Computed properties of Li2AuCoO4 (Pm)

This crystal was modelled from Na2AuCoO4 (Amm2) by replacing Na by Li.

Method
PBEsol: plane-wave DFT (our DFT code), gave the structure
HSE06: hybrid DFT (VASP), at the PBEsol geometry
mBEEF: meta-GGA DFT (VASP), at the PBEsol geometry

Computing times, on virtual CPUs of a shared AMD EPYC server
Method | k-points | One run
PBEsol (our DFT code) | 5×4×4 | 1.9 min on 1 CPU
mBEEF (VASP) | 5×4×4 | not given
HSE06 (VASP) | 3×3×3 | not given
One run is the wall time to compute the 16-atom cell from scratch, at fixed geometry with those k-points, plus any analysis of its bands, orbitals and charges, which differs between methods.

A machine-learned potential finds that this structure, once disturbed, distorts and gains at least 70 meV per atom. The relaxed crystal lies within 0.1 Å of the higher symmetry Amm2. In a test of crystals so near a higher symmetry, about one in twenty had stopped over 1 meV per atom short of its minimum. mBEEF is a meta-GGA that was fitted to molecules, solids and adsorption together. mBEEF typically makes a semiconductor's gap 0.5 eV too narrow. Bulk Li2AuCoO4 was computed with one antiparallel order, which can lower its symmetry. At its relaxed geometry under PBEsol, the parallel order ends about 25 meV per magnetic atom higher, and no other order was tried.

Structure
data_Li2AuCoO4
_symmetry_space_group_name_H-M 'Pm'
_symmetry_Int_Tables_number 6
_cell_length_a 3.235
_cell_length_b 5.545
_cell_length_c 5.379
_cell_angle_alpha 90
_cell_angle_beta 107.48
_cell_angle_gamma 90
loop_
_atom_site_label
_atom_site_fract_x
_atom_site_fract_y
_atom_site_fract_z
O1 0.5851 0.2255 0.1726
O2 0.8423 0.2348 0.678
Li1 0.9935 0 0.9867
Li2 0.435 0.5 0.8815
Co1 0.7162 0 0.4308
Au1 0.7113 0.5 0.4216

Properties
Band gap (eV): PBEsol gives 0.41, HSE06 gives 3.31, mBEEF gives 1.44
Formation energy (eV/atom): PBEsol gives −1.041
Volume per atom (Å³): PBEsol gives 11.50
Harmonic-mean hole mass (m_e): PBEsol gives 3.11

In PBEsol the gap is nearly direct; the valence edge is mainly Co d; the conduction edge is mainly Co d and O p. r2SCAN in our DFT code has no result, as its relaxation didn't settle in 14 steps. The hybrid r2SCANh in our DFT code has no result, as it relaxes the crystal to another structure.

Stability
At 0 K, PBEsol finds it unstable, with imaginary vibration at the zone centre (down to 179i cm⁻¹).